Relaxed structures: ScGa2AlO6

The Al and Sc atoms of ScGa2AlO6 were arranged in different patterns on the sites that they share. All patterns used one cell of 20 atoms with 4 of these sites, and the atoms and the lattice relaxed.

ScGa2AlO6 (R-3), R-3 order with 0% unlike pairs, relaxed in PBE (VASP):
{"group": "R-3", "cell": {"a": 5.078, "c": 27.496}, "sites": [["Al", "6c", 0, 0, 0.175], ["Ga", "6c", 0, 0, 0.0753], ["Ga", "6c", 0, 0, 0.4306], ["O", "18f", 0.0108, 0.3112, 0.872], ["O", "18f", 0.0151, 0.7075, 0.6221], ["Sc", "6c", 0, 0, 0.32]]}
